Relaxed structures: BaTiO3

One point defect at a time was put into BaTiO3: O vacancy (next to 2 Ti); Ti vacancy; Ba vacancy. The perfect cell has 30 atoms. Its lattice was held, and the atoms relaxed.

BaTiO3 (Pm), relaxed in PBE (VASP):
{"group": "Pm", "cell": {"a": 3.996, "b": 3.996, "c": 4.227, "beta": 90.0}, "sites": [["Ba", "1b", 0.5, 0.5, 0.5904], ["O", "1a", 0.0001, 0, 0.5385], ["O", "1a", 0.5001, 0, 0.0609], ["O", "1b", 0, 0.5, 0.061], ["Ti", "1a", 0.9998, 0, 0.1091]]}

A neutral O vacancy (next to 2 Ti) in BaTiO3 (Pm), 30-atom cell, spin-polarized, relaxed in PBE (VASP):
29
Lattice="3.9964 3.9964 -4.2274 3.9964 -3.9964 -4.2274 -3.9964 0 -8.4549" pbc="T T T"
Ti 3.998 -0.115 -16.483
O 4.003 0.063 -14.649
Ba 2.002 -1.998 -14.427
Ba 1.994 1.998 -14.436
O -0.001 1.998 -12.46
O 1.944 -0.089 -12.437
O 6.001 0.023 -12.399
Ti 0.001 0.115 -12.255
Ti 3.991 -0.002 -12.238
O 0.007 -0.063 -10.421
O 3.984 -0.002 -10.4
Ba 2.027 -1.998 -10.156
Ba 2.027 1.998 -10.147
O -0.066 -1.998 -8.179
O 4.068 -1.998 -8.178
O 2.005 -0.023 -8.171
O -2.053 0.089 -8.209
O 6.051 0.091 -8.198
O 0.018 1.998 -8.218
O 3.981 1.998 -8.148
Ti -0.005 0.002 -8.01
Ti 3.989 0.001 -7.981
O -0.012 0.002 -6.173
O 4.003 -0.033 -6.131
Ba 1.962 -1.998 -6.003
Ba 1.97 1.998 -6.001
O 2.055 -0.091 -3.971
Ti -0.007 -0.001 -3.754
O 0.007 0.033 -1.903

A neutral Ti vacancy in BaTiO3 (Pm), 30-atom cell, spin-polarized, relaxed in PBE (VASP):
29
Lattice="3.9964 3.9964 -4.2274 3.9964 -3.9964 -4.2274 -3.9964 0 -8.4549" pbc="T T T"
Ba 1.991 -2.009 -14.45
Ba 1.991 2.009 -14.45
O 3.938 0 -14.194
O 0.02 -1.856 -12.402
Ti 4.001 0 -12.413
O 5.997 0 -12.388
O 0.02 1.856 -12.402
O 2.025 0 -12.288
Ti -0.016 0 -12.243
O -0.015 0 -10.376
Ba 1.904 -2.061 -10.315
Ba 1.904 2.061 -10.315
O 4.018 0 -10.194
O 1.974 0 -8.26
O 5.775 0 -8.326
O 3.938 -2.014 -8.23
O -1.781 0 -8.211
O 3.938 2.014 -8.23
O 0.037 -2 -8.066
Ti 3.905 0 -8.109
O 0.037 2 -8.066
Ti 0.025 0 -7.951
O 4.025 0 -6.211
O 0.051 0 -6.096
Ba 2.083 -2.063 -5.94
Ba 2.083 2.063 -5.94
O 2.02 0 -4.029
Ti -0.01 0 -3.896
O 0.071 0 -2.121

A neutral Ba vacancy in BaTiO3 (Pm), 30-atom cell, spin-polarized, relaxed in PBE (VASP):
29
Lattice="3.9964 3.9964 -4.2274 3.9964 -3.9964 -4.2274 -3.9964 0 -8.4549" pbc="T T T"
Ti 4.009 0.033 -16.38
O 3.956 -0.035 -14.605
Ba 1.97 -1.998 -14.414
Ba 2.017 1.998 -14.448
O -0.007 -1.998 -12.441
O 2.011 0.04 -12.438
O 6.004 -0.032 -12.377
O 0.026 1.998 -12.41
Ti 0.013 -0.033 -12.152
Ti 3.942 -0.017 -12.177
O -0.04 0.035 -10.378
O 4.024 0.024 -10.378
Ba 1.972 1.998 -10.186
O 4.044 -1.998 -8.185
O -1.985 -0.04 -8.21
O 6.055 0 -8.222
O 0.03 1.998 -8.2
O 4.014 1.998 -8.249
O -0.029 -1.998 -8.121
O 2.008 0.032 -8.149
Ti 3.918 -0.028 -8.068
Ti -0.054 0.017 -7.95
O 4.022 0.007 -6.252
O 0.028 -0.024 -6.151
Ba 2.009 -1.998 -6.015
Ba 1.985 1.998 -5.961
O 2.059 0 -3.994
Ti -0.078 0.028 -3.84
O 0.025 -0.007 -2.024
